Relaxed structures: TiCu2Al

In TiCu2Al, one Al atom in 8 was replaced by Li, Mn or Sb. All runs used one cell of 32 atoms, in which the atoms and the lattice relaxed.

Li substituting for Al in TiCu2Al (Fm-3m), 1 in 8, relaxed in PBEsol:
{"group": "Fm-3m", "cell": {"a": 11.898}, "sites": [["Al", "4a", 0, 0, 0], ["Al", "24d", 0, 0.25, 0.25], ["Cu", "32f", 0.1237, 0.1237, 0.3763], ["Cu", "32f", 0.1253, 0.1253, 0.1253], ["Li", "4b", 0, 0, 0.5], ["Ti", "8c", 0.25, 0.25, 0.25], ["Ti", "24e", 0, 0, 0.2493]]}

Li substituting for Al in TiCu2Al (Fm-3m), 1 in 8, relaxed in HSE06:
{"group": "Fm-3m", "cell": {"a": 11.998}, "sites": [["Al", "4a", 0, 0, 0], ["Al", "24d", 0, 0.25, 0.25], ["Cu", "32f", 0.1239, 0.1239, 0.3761], ["Cu", "32f", 0.1253, 0.1253, 0.1253], ["Li", "4b", 0, 0, 0.5], ["Ti", "8c", 0.25, 0.25, 0.25], ["Ti", "24e", 0, 0, 0.2493]]}

Li substituting for Al in TiCu2Al (Fm-3m), 1 in 8, relaxed in HSEsol:
{"group": "Fm-3m", "cell": {"a": 11.885}, "sites": [["Al", "4a", 0, 0, 0], ["Al", "24d", 0, 0.25, 0.25], ["Cu", "32f", 0.1239, 0.1239, 0.3761], ["Cu", "32f", 0.1253, 0.1253, 0.1253], ["Li", "4b", 0, 0, 0.5], ["Ti", "8c", 0.25, 0.25, 0.25], ["Ti", "24e", 0, 0, 0.2494]]}

Mn substituting for Al in TiCu2Al (Fm-3m), 1 in 8, spin-polarized, relaxed in PBEsol:
{"group": "Fm-3m", "cell": {"a": 11.908}, "sites": [["Al", "4a", 0, 0, 0], ["Al", "24d", 0, 0.25, 0.25], ["Cu", "32f", 0.1254, 0.1254, 0.1254], ["Cu", "32f", 0.1255, 0.1255, 0.3745], ["Mn", "4b", 0, 0, 0.5], ["Ti", "8c", 0.25, 0.25, 0.25], ["Ti", "24e", 0, 0, 0.2512]]}

Mn substituting for Al in TiCu2Al (Fm-3m), 1 in 8, spin-polarized, relaxed in HSEsol (doubtful):
{"group": "Fm-3m", "cell": {"a": 11.919}, "sites": [["Al", "4a", 0, 0, 0], ["Al", "24d", 0, 0.25, 0.25], ["Cu", "32f", 0.1254, 0.1254, 0.1254], ["Cu", "32f", 0.1264, 0.1264, 0.3736], ["Mn", "4b", 0, 0, 0.5], ["Ti", "8c", 0.25, 0.25, 0.25], ["Ti", "24e", 0, 0, 0.2503]]}

Sb substituting for Al in TiCu2Al (Fm-3m), 1 in 8, relaxed in PBEsol:
{"group": "Fm-3m", "cell": {"a": 11.981}, "sites": [["Al", "4a", 0, 0, 0], ["Al", "24d", 0, 0.25, 0.25], ["Cu", "32f", 0.1242, 0.1242, 0.1242], ["Cu", "32f", 0.1302, 0.1302, 0.3698], ["Sb", "4b", 0, 0, 0.5], ["Ti", "8c", 0.25, 0.25, 0.25], ["Ti", "24e", 0, 0, 0.2506]]}

Sb substituting for Al in TiCu2Al (Fm-3m), 1 in 8, relaxed in HSE06:
{"group": "Fm-3m", "cell": {"a": 12.076}, "sites": [["Al", "4a", 0, 0, 0], ["Al", "24d", 0, 0.25, 0.25], ["Cu", "32f", 0.1245, 0.1245, 0.1245], ["Cu", "32f", 0.1294, 0.1294, 0.3706], ["Sb", "4b", 0, 0, 0.5], ["Ti", "8c", 0.25, 0.25, 0.25], ["Ti", "24e", 0, 0, 0.2487]]}

Sb substituting for Al in TiCu2Al (Fm-3m), 1 in 8, relaxed in HSEsol:
{"group": "Fm-3m", "cell": {"a": 11.962}, "sites": [["Al", "4a", 0, 0, 0], ["Al", "24d", 0, 0.25, 0.25], ["Cu", "32f", 0.1245, 0.1245, 0.1245], ["Cu", "32f", 0.1293, 0.1293, 0.3707], ["Sb", "4b", 0, 0, 0.5], ["Ti", "8c", 0.25, 0.25, 0.25], ["Ti", "24e", 0, 0, 0.249]]}
